Relaxed structures from a DFT study of P on Pb's site in Pb2ZrTiO6 (R3m)

They can include metastable forms and reference structures, such as a clean host or a free molecule. Learned potentials proposed many of the starting structures, and made any amorphous part.

A periodic cell (36 O, 1 P, 11 Pb, 6 Ti and 6 Zr atoms, charge +2, net moment 1 μB), relaxed in HSE06:
60
Lattice="5.7339 -6.621 -4.7477 -2.867 8.2762 -4.7477 5.7339 6.621 4.7477" pbc="T T T"
P 2.872 1.679 -8.515
O 4.09 2.357 -7.846
Ti 2.852 1.629 -5.901
O 5.754 -1.673 -5.31
O 4.274 0.794 -5.265
O 7.122 5.719 -5.334
O 1.439 5.824 -5.306
O 4.292 5.812 -5.307
O 2.871 3.267 -5.231
Pb 2.942 -1.715 -4.753
Pb 5.778 3.414 -4.773
Pb 2.86 8.211 -4.784
Zr 8.601 4.889 -3.973
Zr 5.772 0.064 -3.86
Zr 2.863 4.952 -3.901
O 8.596 6.896 -3.098
O 7.396 8.992 -3.09
O 4.276 -0.932 -2.888
O 7.204 -0.942 -2.865
O 5.741 1.79 -2.864
O 7.1 4.143 -2.863
O 1.313 4.163 -2.874
O 4.417 4.173 -2.864
O 2.871 6.701 -2.861
O 1.506 9.043 -2.86
O 4.255 9.029 -2.85
Pb 5.776 -3.009 -2.514
Pb 2.803 1.587 -2.383
Pb 8.699 1.663 -2.447
Pb 0.193 6.424 -2.445
Pb 5.503 6.5 -2.433
Ti 2.853 -1.652 -1.476
Ti 8.635 -1.63 -1.466
Ti 0.007 3.26 -1.457
Ti 5.743 3.331 -1.511
Ti 2.864 8.279 -1.488
O 2.934 0.001 -0.621
O 8.547 0.006 -0.605
O 1.453 2.501 -0.6
O 4.302 2.494 -0.574
O 7.15 2.507 -0.552
O 9.995 2.534 -0.591
O 5.7 4.957 -0.561
O 1.453 7.418 -0.574
O 4.27 7.42 -0.562
O 4.33 12.355 -0.596
O 7.16 7.436 -0.503
O 2.862 9.899 -0.521
Pb 2.829 4.951 -0.025
Pb 5.684 9.97 0
Zr 2.989 1.697 0.804
Zr 8.491 1.687 0.787
Zr 5.708 6.599 0.921
O 2.81 3.351 1.87
O 8.624 3.368 1.854
O 4.201 5.691 1.887
O 7.243 5.705 1.876
O 5.689 8.392 1.86
O 4.359 10.774 1.865
Pb 5.767 3.455 2.277

A periodic cell (36 O, 1 P, 11 Pb, 6 Ti and 6 Zr atoms, charge +1), relaxed in HSE06:
60
Lattice="5.7339 -6.621 -4.7477 -2.867 8.2762 -4.7477 5.7339 6.621 4.7477" pbc="T T T"
P 2.87 1.662 -8.698
O 4.071 2.349 -7.809
Ti 2.852 1.638 -6.017
O 5.748 -1.662 -5.331
O 4.275 0.814 -5.293
O 2.862 3.273 -5.268
O 7.113 5.711 -5.346
O 1.438 5.818 -5.321
O 4.294 5.804 -5.322
Pb 2.921 -1.715 -4.756
Pb 5.782 3.4 -4.758
Pb 2.878 8.24 -4.766
Zr 5.752 0.046 -3.874
Zr 2.87 4.952 -3.901
Zr 8.598 4.957 -3.943
O 8.603 6.891 -3.05
O 7.397 8.965 -3.054
O 4.258 -0.926 -2.899
O 7.2 -0.944 -2.884
O 5.747 1.773 -2.859
O 4.405 4.144 -2.865
O 7.103 4.14 -2.865
O 1.313 4.159 -2.89
O 2.871 6.704 -2.87
O 1.493 9.044 -2.86
O 4.26 9.038 -2.855
Pb 5.784 -3.068 -2.493
Pb 2.836 1.61 -2.404
Pb 8.666 1.688 -2.442
Pb 0.156 6.464 -2.442
Pb 5.553 6.525 -2.409
Ti 2.859 -1.648 -1.486
Ti 8.633 -1.628 -1.48
Ti 0.011 3.267 -1.473
Ti 5.738 3.309 -1.486
Ti 2.866 8.287 -1.479
O 2.948 0.003 -0.628
O 8.517 0.008 -0.62
O 1.468 2.534 -0.611
O 4.297 2.481 -0.565
O 9.989 2.554 -0.602
O 5.703 4.953 -0.562
O 1.453 7.431 -0.572
O 4.276 7.428 -0.563
O 4.345 12.335 -0.607
O 7.159 2.501 -0.55
O 7.166 7.435 -0.533
O 2.862 9.912 -0.535
Pb 2.832 4.929 -0.023
Pb 5.683 9.982 -0.011
Zr 2.919 1.654 0.836
Zr 8.565 1.653 0.819
Zr 5.719 6.61 0.927
O 8.634 3.36 1.848
O 2.799 3.348 1.859
O 4.197 5.693 1.874
O 7.244 5.697 1.866
O 5.693 8.399 1.859
O 4.358 10.783 1.855
Pb 5.771 3.406 2.288

A periodic cell (36 O, 1 P, 11 Pb, 6 Ti and 6 Zr atoms, charge -1), relaxed in HSE06:
60
Lattice="5.7339 -6.621 -4.7477 -2.867 8.2762 -4.7477 5.7339 6.621 4.7477" pbc="T T T"
O 4.017 2.531 -7.83
O 2.964 0 -7.353
Ti 2.727 1.584 -6.154
O 5.701 -1.616 -5.381
O 4.495 0.991 -5.377
O 1.367 5.713 -5.29
O 4.273 5.836 -5.299
O 7.086 5.791 -5.261
O 2.976 3.254 -5.207
O 1.681 0.746 -4.928
Pb 5.611 3.337 -4.803
P 5.906 -5.593 -4.444
Zr 5.623 0.026 -3.879
Zr 2.822 4.998 -3.919
Zr 8.552 5.18 -3.932
O 4.158 -0.931 -2.879
O 7.124 -0.922 -2.903
O 5.725 1.767 -2.879
O 7.239 4.027 -2.874
O 4.455 4.16 -2.898
O 4.234 9.04 -2.89
O 2.957 6.695 -2.843
O 1.51 3.996 -2.71
O 1.416 9.034 -2.725
Pb 2.53 1.81 -2.646
Pb 8.335 1.887 -2.578
Pb 5.847 -3.163 -2.492
Pb 5.513 6.659 -2.481
Pb -0.095 6.748 -2.442
O 6.99 8.796 -2.404
Ti -0.181 3.457 -1.703
Ti 8.676 -1.671 -1.514
Ti 2.876 -1.519 -1.458
Ti 5.659 3.353 -1.492
Ti 2.87 8.32 -1.502
O 9.815 2.695 -0.819
O 7.042 2.446 -0.6
O 4.389 7.427 -0.567
O 4.358 12.281 -0.615
O 2.921 -0.03 -0.503
O 8.461 -0.025 -0.539
O 4.216 2.59 -0.537
O 5.798 4.97 -0.548
O 1.571 7.375 -0.498
O 2.998 9.884 -0.543
O 1.08 2.288 -0.37
Pb 5.591 10.087 -0.326
Pb 6.074 0.074 -0.095
Pb 8.445 4.892 -0.083
Pb 2.727 5.158 -0.057
Zr 9.013 1.546 0.774
Zr 3.023 1.702 0.854
Zr 5.67 6.62 0.966
O 4.48 10.82 1.734
O 8.538 3.228 1.794
O 2.737 3.368 1.93
O 7.175 5.606 1.938
O 4.111 5.728 1.865
O 5.806 8.388 1.883
Pb 6.154 3.251 2.145

A periodic cell (36 O, 1 P, 11 Pb, 6 Ti and 6 Zr atoms, net moment 1 μB), relaxed in HSE06:
60
Lattice="5.7339 -6.621 -4.7477 -2.867 8.2762 -4.7477 5.7339 6.621 4.7477" pbc="T T T"
P 2.866 1.652 -8.725
O 4.083 2.334 -7.87
Ti 2.802 1.613 -6.075
O 7.131 5.728 -5.361
O 5.758 -1.669 -5.328
O 4.47 0.877 -5.302
O 3.07 3.396 -5.263
O 1.446 5.833 -5.309
O 4.3 5.886 -5.301
Pb 2.913 -1.709 -4.753
Pb 5.595 3.302 -4.804
Pb 2.899 8.197 -4.768
Zr 8.542 4.926 -3.958
Zr 5.737 0.043 -3.864
Zr 2.836 4.933 -3.896
O 8.607 6.875 -3.094
O 7.403 8.99 -3.099
O 4.24 -0.893 -2.899
O 7.231 -0.944 -2.887
O 1.334 4.102 -2.884
O 4.433 4.172 -2.853
O 2.929 6.722 -2.874
O 4.272 9.049 -2.864
O 5.758 1.783 -2.849
O 7.137 4.142 -2.801
O 1.476 9.022 -2.849
Pb 5.831 -3.136 -2.441
Pb 2.806 1.594 -2.408
Pb 8.632 1.727 -2.446
Pb 0.058 6.536 -2.383
Pb 5.53 6.497 -2.42
Ti 2.854 -1.658 -1.486
Ti 8.63 -1.607 -1.482
Ti 0.008 3.276 -1.48
Ti 5.737 3.323 -1.491
Ti 2.866 8.27 -1.487
O 2.939 0.002 -0.64
O 8.536 0.035 -0.633
O 1.45 2.514 -0.616
O 4.294 2.487 -0.569
O 9.971 2.582 -0.619
O 1.515 7.392 -0.558
O 4.289 7.424 -0.566
O 4.351 12.332 -0.62
O 7.16 2.508 -0.545
O 5.701 4.947 -0.548
O 7.125 7.403 -0.496
O 2.905 9.903 -0.542
Pb 2.811 4.958 -0.025
Pb 5.626 9.986 -0.007
Zr 2.933 1.653 0.806
Zr 8.562 1.668 0.81
Zr 5.713 6.615 0.916
O 8.647 3.375 1.847
O 4.365 10.797 1.833
O 2.764 3.315 1.88
O 4.197 5.655 1.855
O 7.238 5.697 1.872
O 5.664 8.397 1.859
Pb 5.747 3.426 2.294

A periodic cell (36 O, 1 P, 11 Pb, 6 Ti and 6 Zr atoms, net moment 1 μB), relaxed in HSE06:
60
Lattice="5.7339 -6.621 -4.7477 -2.867 8.2762 -4.7477 5.7339 6.621 4.7477" pbc="T T T"
O 4.363 2.524 -7.098
Ti 2.95 1.694 -6.033
O 7.071 5.637 -5.373
O 4.321 5.678 -5.355
O 5.697 -1.664 -5.336
O 1.463 5.808 -5.325
O 4.155 0.724 -5.117
O 2.695 3.215 -5.097
Pb 5.744 3.498 -4.895
Pb 2.994 -1.625 -4.774
Pb 0.047 3.327 -4.779
P 8.407 8.18 -4.152
Zr 8.605 4.959 -4.027
Zr 5.822 0.061 -3.876
Zr 2.895 4.992 -3.896
O 8.659 6.927 -3.115
O 7.446 9.021 -3.133
O 7.238 -1.007 -2.886
O 4.35 -0.945 -2.873
O 4.401 4.135 -2.854
O 1.285 4.238 -2.855
O 2.8 6.742 -2.881
O 1.535 9.149 -2.934
O 5.77 1.742 -2.82
O 7.167 4.131 -2.85
O 4.312 9.027 -2.803
Pb 5.687 -3.038 -2.491
Pb 8.631 1.925 -2.491
Pb 0.183 6.421 -2.459
Pb 2.946 1.58 -2.399
Pb 5.668 6.61 -2.367
Ti 2.801 -1.716 -1.519
Ti 8.605 -1.55 -1.502
Ti 0.015 3.264 -1.49
Ti 5.715 3.333 -1.519
Ti 2.898 8.259 -1.503
O 7.102 7.418 -0.658
O 3.011 -0.011 -0.573
O 8.5 -0.041 -0.564
O 1.452 2.542 -0.561
O 4.352 2.495 -0.59
O 9.999 2.542 -0.634
O 1.411 7.448 -0.611
O 2.828 9.893 -0.555
O 4.395 12.37 -0.556
O 7.175 2.51 -0.544
O 5.69 4.965 -0.539
O 4.258 7.429 -0.549
Pb 5.538 0.044 -0.084
Pb 2.912 4.813 -0.039
Zr 8.515 1.684 0.799
Zr 2.603 1.478 0.901
Zr 5.757 6.595 0.937
O 2.966 3.306 1.751
O 5.772 8.413 1.832
O 4.311 10.713 1.833
O 8.703 3.375 1.874
O 4.232 5.694 1.89
O 7.353 5.8 1.866
Pb 5.358 3.164 2.1

A periodic cell (36 O, 1 P, 11 Pb, 6 Ti and 6 Zr atoms, charge +2, net moment 1 μB), relaxed in DD-RSH-CAM:
60
Lattice="5.7339 -6.621 -4.7477 -2.867 8.2762 -4.7477 5.7339 6.621 4.7477" pbc="T T T"
P 2.872 1.675 -8.495
O 4.084 2.353 -7.846
Ti 2.853 1.63 -5.883
O 5.75 -1.676 -5.321
O 4.272 0.798 -5.255
O 7.121 5.724 -5.346
O 1.436 5.82 -5.314
O 4.297 5.811 -5.315
O 2.871 3.263 -5.221
Pb 5.774 3.412 -4.752
Pb 2.859 8.215 -4.765
Pb 2.944 -1.716 -4.733
Zr 8.596 4.888 -3.98
Zr 5.771 0.069 -3.854
Zr 2.864 4.953 -3.898
O 8.597 6.9 -3.094
O 7.401 8.986 -3.089
O 4.28 -0.941 -2.895
O 7.205 -0.945 -2.874
O 5.741 1.793 -2.866
O 7.094 4.138 -2.878
O 1.307 4.169 -2.883
O 4.422 4.179 -2.868
O 2.869 6.703 -2.866
O 1.506 9.037 -2.872
O 4.249 9.027 -2.865
Pb 5.774 -2.989 -2.491
Pb 2.796 1.582 -2.366
Pb 8.71 1.664 -2.427
Pb 0.199 6.414 -2.421
Pb 5.495 6.493 -2.407
Ti 2.852 -1.653 -1.479
Ti 8.636 -1.626 -1.472
Ti 0.009 3.261 -1.461
Ti 5.743 3.326 -1.514
Ti 2.861 8.28 -1.494
O 2.933 -0.005 -0.63
O 8.55 0.003 -0.614
O 1.452 2.506 -0.61
O 4.305 2.49 -0.58
O 7.154 2.508 -0.559
O 9.996 2.541 -0.6
O 5.704 4.952 -0.569
O 1.453 7.423 -0.579
O 4.267 7.427 -0.572
O 4.334 12.353 -0.605
O 7.165 7.439 -0.496
O 2.859 9.902 -0.535
Pb 2.829 4.95 -0.005
Pb 5.684 9.971 0.019
Zr 2.988 1.695 0.803
Zr 8.489 1.683 0.785
Zr 5.712 6.601 0.92
O 8.62 3.37 1.841
O 4.357 10.767 1.847
O 2.82 3.354 1.853
O 4.199 5.699 1.882
O 7.243 5.707 1.873
O 5.691 8.392 1.859
Pb 5.766 3.46 2.293

A periodic cell (36 O, 1 P, 11 Pb, 6 Ti and 6 Zr atoms, charge +1), relaxed in DD-RSH-CAM:
60
Lattice="5.7339 -6.621 -4.7477 -2.867 8.2762 -4.7477 5.7339 6.621 4.7477" pbc="T T T"
P 2.87 1.664 -8.662
O 4.068 2.348 -7.801
Ti 2.853 1.638 -6.003
O 7.11 5.713 -5.352
O 5.745 -1.663 -5.341
O 4.274 0.813 -5.289
O 2.865 3.269 -5.263
O 1.434 5.812 -5.333
O 4.3 5.8 -5.33
Pb 2.874 8.24 -4.759
Pb 2.918 -1.717 -4.744
Pb 5.779 3.398 -4.742
Zr 5.753 0.048 -3.867
Zr 2.868 4.952 -3.9
Zr 8.596 4.961 -3.947
O 8.602 6.897 -3.044
O 7.402 8.964 -3.046
O 4.257 -0.931 -2.91
O 7.203 -0.948 -2.895
O 5.744 1.777 -2.866
O 4.408 4.145 -2.875
O 7.102 4.133 -2.883
O 1.31 4.16 -2.901
O 2.871 6.708 -2.881
O 1.497 9.043 -2.874
O 4.255 9.039 -2.872
Pb 5.782 -3.056 -2.467
Pb 2.83 1.608 -2.364
Pb 8.671 1.683 -2.403
Pb 0.158 6.459 -2.422
Pb 5.553 6.519 -2.378
Ti 2.857 -1.647 -1.489
Ti 8.636 -1.626 -1.486
Ti 0.012 3.267 -1.478
Ti 5.738 3.308 -1.49
Ti 2.864 8.287 -1.485
O 2.943 -0.006 -0.631
O 8.523 -0.002 -0.62
O 1.461 2.538 -0.615
O 4.303 2.483 -0.572
O 7.158 2.503 -0.557
O 9.993 2.56 -0.608
O 5.707 4.949 -0.57
O 1.451 7.437 -0.582
O 4.276 7.438 -0.573
O 4.347 12.335 -0.615
O 7.167 7.438 -0.53
O 2.862 9.912 -0.547
Pb 2.834 4.929 -0.007
Pb 5.687 9.986 0.005
Zr 2.917 1.65 0.826
Zr 8.568 1.65 0.811
Zr 5.72 6.61 0.93
O 2.807 3.347 1.842
O 8.628 3.361 1.834
O 4.356 10.775 1.836
O 4.194 5.696 1.864
O 7.248 5.7 1.856
O 5.696 8.401 1.85
Pb 5.768 3.415 2.314

A periodic cell (36 O, 1 P, 11 Pb, 6 Ti and 6 Zr atoms, net moment 1 μB), relaxed in DD-RSH-CAM:
60
Lattice="5.7339 -6.621 -4.7477 -2.867 8.2762 -4.7477 5.7339 6.621 4.7477" pbc="T T T"
O 4.33 2.501 -7.116
Ti 2.96 1.696 -6.01
O 7.062 5.633 -5.387
O 4.315 5.699 -5.356
O 5.713 -1.674 -5.348
O 1.464 5.809 -5.331
O 4.175 0.724 -5.122
O 2.718 3.22 -5.092
Pb 5.749 3.511 -4.871
Pb 0.055 3.317 -4.753
Pb 3.001 -1.616 -4.749
P 8.369 8.16 -4.141
Zr 8.615 4.958 -4.041
Zr 5.83 0.074 -3.872
Zr 2.902 4.994 -3.891
O 8.628 6.925 -3.112
O 7.421 8.996 -3.129
O 7.243 -1.012 -2.885
O 4.358 -0.947 -2.885
O 4.421 4.149 -2.864
O 7.167 4.126 -2.88
O 1.287 4.226 -2.867
O 2.787 6.745 -2.88
O 1.514 9.14 -2.943
O 5.782 1.749 -2.83
O 4.275 9.037 -2.836
Pb 5.68 -3.022 -2.473
Pb 8.638 1.932 -2.477
Pb 2.956 1.591 -2.368
Pb 0.194 6.41 -2.432
Pb 5.684 6.617 -2.328
Ti 2.798 -1.718 -1.513
Ti 8.597 -1.538 -1.495
Ti 0.018 3.256 -1.488
Ti 5.73 3.34 -1.53
Ti 2.899 8.255 -1.504
O 3.006 -0.01 -0.584
O 8.502 -0.027 -0.578
O 1.456 2.531 -0.574
O 4.373 2.51 -0.616
O 7.196 2.526 -0.563
O 10.003 2.548 -0.638
O 5.71 4.975 -0.555
O 1.425 7.44 -0.611
O 4.27 7.446 -0.567
O 7.118 7.422 -0.64
O 2.821 9.899 -0.577
O 4.4 12.377 -0.552
Pb 5.53 0.053 -0.057
Pb 2.908 4.802 -0.02
Zr 8.504 1.689 0.805
Zr 2.579 1.461 0.908
Zr 5.759 6.588 0.945
O 2.957 3.288 1.733
O 5.766 8.406 1.837
O 4.314 10.704 1.818
O 8.698 3.385 1.868
O 4.224 5.681 1.879
O 7.354 5.794 1.871
Pb 5.327 3.144 2.111

A periodic cell (36 O, 1 P, 11 Pb, 6 Ti and 6 Zr atoms, charge -1), relaxed in DD-RSH-CAM:
60
Lattice="5.7339 -6.621 -4.7477 -2.867 8.2762 -4.7477 5.7339 6.621 4.7477" pbc="T T T"
O 4.04 2.554 -7.855
O 2.973 0.013 -7.364
Ti 2.716 1.573 -6.137
O 5.683 -1.624 -5.391
O 4.47 0.971 -5.371
O 1.376 5.722 -5.305
O 4.283 5.832 -5.308
O 7.099 5.802 -5.263
O 2.966 3.245 -5.212
O 1.661 0.737 -4.942
Pb 5.604 3.343 -4.774
P 5.935 -5.559 -4.445
Zr 5.614 0.031 -3.871
Zr 2.815 5.003 -3.921
Zr 8.549 5.193 -3.927
O 4.159 -0.937 -2.87
O 7.119 -0.916 -2.914
O 5.711 1.773 -2.9
O 7.223 4.036 -2.898
O 4.438 4.153 -2.904
O 2.966 6.688 -2.851
O 4.243 9.013 -2.89
O 1.488 3.998 -2.731
O 1.448 9.044 -2.737
Pb 2.496 1.822 -2.635
Pb 8.318 1.918 -2.564
Pb 5.852 -3.168 -2.468
Pb 5.505 6.674 -2.454
Pb -0.102 6.74 -2.406
O 7.009 8.784 -2.41
Ti -0.19 3.461 -1.705
Ti 8.689 -1.677 -1.508
Ti 5.629 3.359 -1.493
Ti 2.863 8.307 -1.51
Ti 2.888 -1.499 -1.442
O 9.82 2.686 -0.829
O 7.019 2.454 -0.641
O 4.373 7.416 -0.563
O 3.024 9.872 -0.569
O 4.378 12.274 -0.62
O 2.927 -0.024 -0.497
O 8.466 -0.035 -0.536
O 4.213 2.595 -0.544
O 5.786 4.957 -0.544
O 1.551 7.379 -0.527
O 1.092 2.298 -0.389
Pb 5.567 10.088 -0.298
Pb 6.101 0.083 -0.084
Pb 8.443 4.871 -0.037
Pb 2.733 5.168 -0.019
Zr 9.058 1.527 0.772
Zr 3.048 1.713 0.861
Zr 5.669 6.615 0.975
O 4.466 10.8 1.734
O 8.525 3.208 1.762
O 2.753 3.385 1.918
O 7.187 5.606 1.942
O 4.108 5.738 1.87
O 5.811 8.385 1.881
Pb 6.177 3.229 2.171

A periodic cell (36 O, 1 P, 11 Pb, 6 Ti and 6 Zr atoms, net moment 1 μB), relaxed in DD-RSH-CAM:
60
Lattice="5.7339 -6.621 -4.7477 -2.867 8.2762 -4.7477 5.7339 6.621 4.7477" pbc="T T T"
P 2.87 1.653 -8.713
O 4.075 2.331 -7.861
Ti 2.803 1.615 -6.067
O 7.135 5.734 -5.374
O 5.758 -1.673 -5.336
O 4.461 0.864 -5.299
O 3.059 3.398 -5.263
O 1.444 5.827 -5.316
O 4.307 5.882 -5.314
Pb 5.586 3.301 -4.78
Pb 2.917 -1.71 -4.732
Pb 2.902 8.198 -4.744
Zr 8.533 4.931 -3.96
Zr 5.734 0.045 -3.856
Zr 2.831 4.931 -3.888
O 8.609 6.887 -3.093
O 7.414 8.983 -3.097
O 4.242 -0.9 -2.902
O 7.237 -0.939 -2.893
O 5.751 1.786 -2.858
O 1.324 4.107 -2.89
O 4.429 4.167 -2.858
O 2.927 6.725 -2.876
O 1.481 9.02 -2.863
O 4.27 9.046 -2.88
O 7.124 4.139 -2.821
Pb 5.839 -3.136 -2.409
Pb 2.804 1.59 -2.384
Pb 8.644 1.728 -2.424
Pb 0.054 6.539 -2.352
Pb 5.53 6.499 -2.389
Ti 2.857 -1.659 -1.488
Ti 8.634 -1.6 -1.488
Ti 0.013 3.275 -1.482
Ti 5.737 3.317 -1.494
Ti 2.861 8.272 -1.489
O 2.935 -0.004 -0.647
O 8.54 0.032 -0.637
O 1.453 2.516 -0.628
O 4.295 2.478 -0.578
O 7.165 2.506 -0.557
O 9.976 2.583 -0.627
O 5.695 4.937 -0.556
O 1.509 7.402 -0.569
O 4.282 7.43 -0.572
O 2.902 9.91 -0.555
O 4.356 12.327 -0.631
O 7.124 7.402 -0.505
Pb 2.814 4.959 0.004
Pb 5.624 9.991 0.011
Zr 2.933 1.648 0.807
Zr 8.567 1.663 0.808
Zr 5.722 6.62 0.911
O 8.643 3.377 1.831
O 4.357 10.785 1.816
O 2.775 3.318 1.86
O 4.198 5.666 1.851
O 7.241 5.698 1.865
O 5.671 8.397 1.856
Pb 5.75 3.436 2.31

A periodic cell (36 O, 12 Pb, 6 Ti and 6 Zr atoms), relaxed in DD-RSH-CAM:
60
Lattice="5.7339 -6.621 -4.7477 -2.867 8.2762 -4.7477 5.7339 6.621 4.7477" pbc="T T T"
O 4.234 2.395 -7.606
Ti 2.862 1.676 -6.217
O 5.704 -1.661 -5.333
O 4.278 0.819 -5.32
O 2.874 3.299 -5.307
O 1.443 5.796 -5.328
O 4.318 5.802 -5.318
O 7.163 5.783 -5.329
Pb 2.968 -1.646 -4.728
Pb 5.678 3.33 -4.714
Pb 2.852 8.272 -4.719
Pb 8.56 8.253 -4.708
Zr 5.797 0.004 -3.863
Zr 8.581 4.948 -3.861
Zr 2.842 4.966 -3.849
O 4.275 -0.89 -2.894
O 7.267 -0.914 -2.873
O 5.671 1.75 -2.871
O 1.325 4.089 -2.866
O 4.363 4.103 -2.888
O 7.065 4.08 -2.867
O 2.849 6.73 -2.879
O 8.586 6.699 -2.878
O 4.231 9.042 -2.871
O 1.542 9.107 -2.884
O 7.257 9.051 -2.873
Pb 5.649 -3.225 -2.385
Pb 3.023 1.639 -2.393
Pb 8.762 1.651 -2.389
Pb -0.059 6.61 -2.382
Pb 5.741 6.608 -2.369
Pb 2.732 11.485 -2.417
Ti 2.82 -1.668 -1.475
Ti 8.587 -1.653 -1.476
Ti 0.051 3.304 -1.478
Ti 5.787 3.299 -1.475
Ti 2.873 8.247 -1.479
O 2.913 0.003 -0.577
O 8.638 -0.014 -0.578
O 1.42 2.498 -0.55
O 4.314 2.5 -0.579
O 7.155 2.487 -0.555
O 10.045 2.481 -0.581
O 5.717 4.962 -0.57
O 4.284 7.448 -0.567
O 1.435 7.453 -0.579
O 7.166 7.453 -0.571
O 2.868 9.922 -0.587
O 4.338 12.432 -0.536
Pb 2.957 4.941 0.023
Pb 5.7 9.924 0.025
Zr 2.838 1.635 0.888
Zr 8.598 1.656 0.9
Zr 5.794 6.602 0.906
O 2.955 3.4 1.868
O 8.665 3.407 1.883
O 4.239 5.763 1.862
O 7.304 5.751 1.889
O 5.687 8.368 1.875
O 4.356 10.697 1.861

A periodic cell (36 O, 1 P, 11 Pb, 6 Ti and 6 Zr atoms, charge +3), relaxed in HSE06:
60
Lattice="5.7339 -6.621 -4.7477 -2.867 8.2762 -4.7477 5.7339 6.621 4.7477" pbc="T T T"
O 1.697 2.541 -7.366
Ti 2.73 1.618 -5.829
O 5.806 -1.575 -5.361
O 4.245 0.769 -5.36
O 7.097 5.497 -5.439
O 1.496 5.829 -5.347
O 4.373 5.866 -5.202
O 2.939 3.21 -5.05
Pb 3.006 -1.623 -4.838
Pb 5.73 3.321 -4.76
Zr 8.54 4.977 -4.046
Zr 5.867 0.026 -3.867
Zr 2.85 5 -3.932
O -1.986 8.864 -3.933
P 8.081 8.314 -3.773
O 8.273 6.925 -3.082
O 4.298 -0.975 -2.999
O 7.094 4.038 -2.868
O 1.216 4.247 -2.929
O 4.297 8.999 -2.898
O 1.438 9.152 -2.92
O 7.219 -0.924 -2.753
O 5.559 1.75 -2.832
O 2.79 6.727 -2.812
O 4.357 4.219 -2.741
Pb 5.539 -3.009 -2.556
Pb 3.064 1.625 -2.533
Pb 8.812 2 -2.523
Pb 0.13 6.481 -2.472
Pb 5.491 6.444 -2.415
Ti 8.577 -2.003 -1.733
Ti 2.737 -1.673 -1.502
Ti 0.065 3.323 -1.49
Ti 5.757 3.328 -1.467
Ti 2.906 8.215 -1.464
O 3.128 0.01 -0.692
O 1.564 2.697 -0.685
O 2.951 9.898 -0.56
O 7.173 2.397 -0.529
O 4.286 2.535 -0.495
O 10.017 2.752 -0.487
O 5.736 4.916 -0.506
O 4.24 7.361 -0.519
O 1.435 7.525 -0.544
O 4.397 12.408 -0.427
O 7.138 7.393 -0.319
Pb 2.922 4.898 -0.226
Pb 5.618 -0.043 -0.074
O 9.865 0.075 -0.084
Pb 5.648 9.994 -0.007
Zr 2.779 1.545 0.638
Zr 8.55 1.76 0.848
Zr 5.689 6.546 1.068
O 2.672 3.204 1.907
O 4.159 5.529 1.877
O 5.585 8.388 1.938
O 4.227 10.722 1.872
O 8.634 3.35 1.96
O 7.259 5.707 1.976
Pb 5.568 3.032 2.131

A periodic cell (36 O, 1 P, 11 Pb, 6 Ti and 6 Zr atoms, charge +3), relaxed in DD-RSH-CAM:
60
Lattice="5.7339 -6.621 -4.7477 -2.867 8.2762 -4.7477 5.7339 6.621 4.7477" pbc="T T T"
O 3.736 2.254 -8.667
O 1.722 2.517 -7.324
Ti 2.719 1.624 -5.787
O 5.803 -1.574 -5.37
O 7.083 5.502 -5.447
O 4.236 0.775 -5.348
O 1.484 5.829 -5.338
O 4.358 5.821 -5.252
O 2.906 3.203 -5.006
Pb 3 -1.607 -4.808
Pb 5.718 3.331 -4.734
Zr 8.531 4.988 -4.06
Zr 5.878 0.021 -3.87
Zr 2.852 5.006 -3.925
P 8.083 8.319 -3.743
O 8.273 6.924 -3.103
O 4.317 -0.97 -2.996
O 1.436 9.14 -2.958
O 7.097 4.039 -2.877
O 1.213 4.261 -2.92
O 4.293 9.021 -2.905
O 7.225 -0.959 -2.784
O 5.583 1.747 -2.841
O 4.379 4.219 -2.767
O 2.815 6.735 -2.823
Pb 5.533 -2.998 -2.526
Pb 3.094 1.608 -2.523
Pb 8.814 2.031 -2.507
Pb 5.495 6.445 -2.371
Pb 0.125 6.475 -2.446
Ti 8.573 -2.019 -1.754
Ti 2.734 -1.685 -1.499
Ti 0.068 3.322 -1.491
Ti 5.756 3.324 -1.476
Ti 2.906 8.213 -1.459
O 3.113 0.001 -0.701
O 1.565 2.697 -0.689
O 1.436 7.514 -0.564
O 2.922 9.9 -0.583
O 7.174 2.416 -0.528
O 4.288 2.518 -0.534
O 10.016 2.759 -0.516
O 5.716 4.91 -0.517
O 4.24 7.378 -0.522
O 4.389 12.392 -0.455
O 7.127 7.372 -0.318
Pb 2.925 4.874 -0.215
Pb 5.611 -0.026 -0.045
O 9.872 0.111 -0.041
Pb 5.651 9.993 0.022
Zr 2.76 1.535 0.621
Zr 8.545 1.773 0.849
Zr 5.689 6.549 1.084
O 4.227 10.715 1.839
O 2.72 3.212 1.861
O 8.657 3.364 1.95
O 4.157 5.544 1.885
O 5.596 8.394 1.938
O 7.272 5.703 1.964
Pb 5.555 3.021 2.141
